Relaxed structures: Ti3Pt2NiGe3

One point defect at a time was put into Ti3Pt2NiGe3: Ti vacancy (next to 6 Ge, 3 Ni and 1 Pt); Ge vacancy (next to 4 Pt). The perfect cell has 36 atoms. Its lattice was held, and the atoms relaxed.

Ti3Pt2NiGe3 (P3m1), relaxed in r2SCAN+rVV10+SOC:
{"group": "P3m1", "cell": {"a": 4.119, "c": 10.106}, "sites": [["Ge", "1a", 0, 0, 0.5002], ["Ge", "1b", "1/3", "2/3", 0.8433], ["Ge", "1c", "2/3", "1/3", 0.1538], ["Ni", "1c", "2/3", "1/3", 0.916], ["Pt", "1a", 0, 0, 0.2457], ["Pt", "1b", "1/3", "2/3", 0.5883], ["Ti", "1a", 0, 0, 0.9913], ["Ti", "1b", "1/3", "2/3", 0.3335], ["Ti", "1c", "2/3", "1/3", 0.6779]]}

A neutral Ti vacancy (next to 6 Ge, 3 Ni and 1 Pt) in Ti3Pt2NiGe3 (P3m1), 36-atom cell, relaxed in r2SCAN:
{"group": "P3m1", "cell": {"a": 8.265, "c": 10.14}, "sites": [["Ge", "1a", 0, 0, 0.1534], ["Ge", "1b", "1/3", "2/3", 0.5029], ["Ge", "1c", "2/3", "1/3", 0.8469], ["Ge", "3d", 0.0016, 0.5008, 0.1558], ["Ge", "3d", 0.1644, 0.3288, 0.8467], ["Ge", "3d", 0.3329, 0.1664, 0.4986], ["Ni", "1c", "2/3", "1/3", 0.0854], ["Ni", "3d", 0.1663, 0.3326, 0.0825], ["Pt", "1a", 0, 0, 0.4071], ["Pt", "1b", "1/3", "2/3", 0.7664], ["Pt", "3d", 0.0025, 0.5013, 0.414], ["Pt", "3d", 0.3338, 0.1669, 0.7526], ["Ti", "1a", 0, 0, 0.6629], ["Ti", "1c", "2/3", "1/3", 0.3227], ["Ti", "3d", 0.1675, 0.3351, 0.3188], ["Ti", "3d", 0.3379, 0.169, 0.0085], ["Ti", "3d", 0.5001, 0.0003, 0.6703]]}

A neutral Ti vacancy (next to 6 Ge, 3 Ni and 1 Pt) in Ti3Pt2NiGe3 (P3m1), 36-atom cell, relaxed in PBEsol:
{"group": "P3m1", "cell": {"a": 8.225, "c": 10.093}, "sites": [["Ge", "1a", 0, 0, 0.5034], ["Ge", "1b", "1/3", "2/3", 0.8472], ["Ge", "1c", "2/3", "1/3", 0.1534], ["Ge", "3d", 0.1652, 0.3305, 0.1549], ["Ge", "3d", 0.3373, 0.1687, 0.8474], ["Ge", "3d", 0.5002, 0.0003, 0.4987], ["Ni", "1b", "1/3", "2/3", 0.0856], ["Ni", "3d", 0.3348, 0.1674, 0.0827], ["Pt", "1a", 0, 0, 0.7664], ["Pt", "1c", "2/3", "1/3", 0.4076], ["Pt", "3d", 0.0004, 0.5002, 0.7529], ["Pt", "3d", 0.1655, 0.331, 0.4134], ["Ti", "1b", "1/3", "2/3", 0.3223], ["Ti", "1c", "2/3", "1/3", 0.6629], ["Ti", "3d", 0.0043, 0.5022, 0.0092], ["Ti", "3d", 0.1668, 0.3336, 0.6699], ["Ti", "3d", 0.3319, 0.166, 0.3184]]}

A neutral Ti vacancy (next to 6 Ge, 3 Ni and 1 Pt) in Ti3Pt2NiGe3 (P3m1), 36-atom cell, relaxed in r2SCAN+rVV10+SOC:
{"group": "P3m1", "cell": {"a": 8.238, "c": 10.106}, "sites": [["Ge", "1a", 0, 0, 0.1534], ["Ge", "1b", "1/3", "2/3", 0.5034], ["Ge", "1c", "2/3", "1/3", 0.8465], ["Ge", "3d", 0.0025, 0.5012, 0.1554], ["Ge", "3d", 0.1647, 0.3294, 0.8468], ["Ge", "3d", 0.3329, 0.1665, 0.4987], ["Ni", "1c", "2/3", "1/3", 0.0852], ["Ni", "3d", 0.1664, 0.3328, 0.0825], ["Pt", "1a", 0, 0, 0.4075], ["Pt", "1b", "1/3", "2/3", 0.7666], ["Pt", "3d", 0.0023, 0.5012, 0.4139], ["Pt", "3d", 0.3336, 0.1668, 0.7528], ["Ti", "1a", 0, 0, 0.6632], ["Ti", "1c", "2/3", "1/3", 0.3223], ["Ti", "3d", 0.0002, 0.5001, 0.6703], ["Ti", "3d", 0.1675, 0.3351, 0.3187], ["Ti", "3d", 0.3378, 0.1689, 0.0086]]}

A neutral Ge vacancy (next to 4 Pt) in Ti3Pt2NiGe3 (P3m1), 36-atom cell, relaxed in r2SCAN:
{"group": "P3m1", "cell": {"a": 8.265, "c": 10.14}, "sites": [["Ge", "1b", "1/3", "2/3", 0.8472], ["Ge", "1c", "2/3", "1/3", 0.1555], ["Ge", "3d", 0.1652, 0.3304, 0.1557], ["Ge", "3d", 0.3347, 0.1674, 0.8451], ["Ge", "3d", 0.5023, 0.0045, 0.5019], ["Ni", "1b", "1/3", "2/3", 0.0869], ["Ni", "3d", 0.3332, 0.1666, 0.0832], ["Pt", "1a", 0, 0, 0.7551], ["Pt", "1c", "2/3", "1/3", 0.4095], ["Pt", "3d", 0.0006, 0.5003, 0.7552], ["Pt", "3d", 0.1679, 0.3359, 0.411], ["Ti", "1a", 0, 0, 0.0057], ["Ti", "1b", "1/3", "2/3", 0.3249], ["Ti", "1c", "2/3", "1/3", 0.6667], ["Ti", "3d", 0.0011, 0.5005, 0.0091], ["Ti", "3d", 0.1657, 0.3314, 0.6668], ["Ti", "3d", 0.3337, 0.1669, 0.3215]]}

A neutral Ge vacancy (next to 4 Pt) in Ti3Pt2NiGe3 (P3m1), 36-atom cell, relaxed in PBEsol:
{"group": "P3m1", "cell": {"a": 8.225, "c": 10.093}, "sites": [["Ge", "1b", "1/3", "2/3", 0.8478], ["Ge", "1c", "2/3", "1/3", 0.1549], ["Ge", "3d", 0.1652, 0.3304, 0.1557], ["Ge", "3d", 0.3348, 0.1674, 0.8452], ["Ge", "3d", 0.5021, 0.0043, 0.5018], ["Ni", "1b", "1/3", "2/3", 0.0874], ["Ni", "3d", 0.333, 0.1665, 0.0832], ["Pt", "1a", 0, 0, 0.7541], ["Pt", "1c", "2/3", "1/3", 0.4091], ["Pt", "3d", 0.0007, 0.5003, 0.7553], ["Pt", "3d", 0.1672, 0.3345, 0.4113], ["Ti", "1a", 0, 0, 0.0052], ["Ti", "1b", "1/3", "2/3", 0.3255], ["Ti", "1c", "2/3", "1/3", 0.6665], ["Ti", "3d", 0.0013, 0.5006, 0.0095], ["Ti", "3d", 0.166, 0.3321, 0.6668], ["Ti", "3d", 0.3339, 0.167, 0.3211]]}

A neutral Ge vacancy (next to 4 Pt) in Ti3Pt2NiGe3 (P3m1), 36-atom cell, relaxed in r2SCAN+rVV10+SOC:
{"group": "P3m1", "cell": {"a": 8.238, "c": 10.106}, "sites": [["Ge", "1b", "1/3", "2/3", 0.8469], ["Ge", "1c", "2/3", "1/3", 0.1556], ["Ge", "3d", 0.1653, 0.3305, 0.1558], ["Ge", "3d", 0.3347, 0.1674, 0.8449], ["Ge", "3d", 0.5022, 0.0044, 0.5019], ["Ni", "1b", "1/3", "2/3", 0.0868], ["Ni", "3d", 0.3332, 0.1666, 0.0832], ["Pt", "1a", 0, 0, 0.7552], ["Pt", "1c", "2/3", "1/3", 0.4096], ["Pt", "3d", 0.0006, 0.5003, 0.7551], ["Pt", "3d", 0.1678, 0.3356, 0.4112], ["Ti", "1a", 0, 0, 0.0058], ["Ti", "1b", "1/3", "2/3", 0.325], ["Ti", "1c", "2/3", "1/3", 0.6667], ["Ti", "3d", 0.0011, 0.5005, 0.0092], ["Ti", "3d", 0.1656, 0.3311, 0.6666], ["Ti", "3d", 0.3334, 0.1667, 0.3217]]}
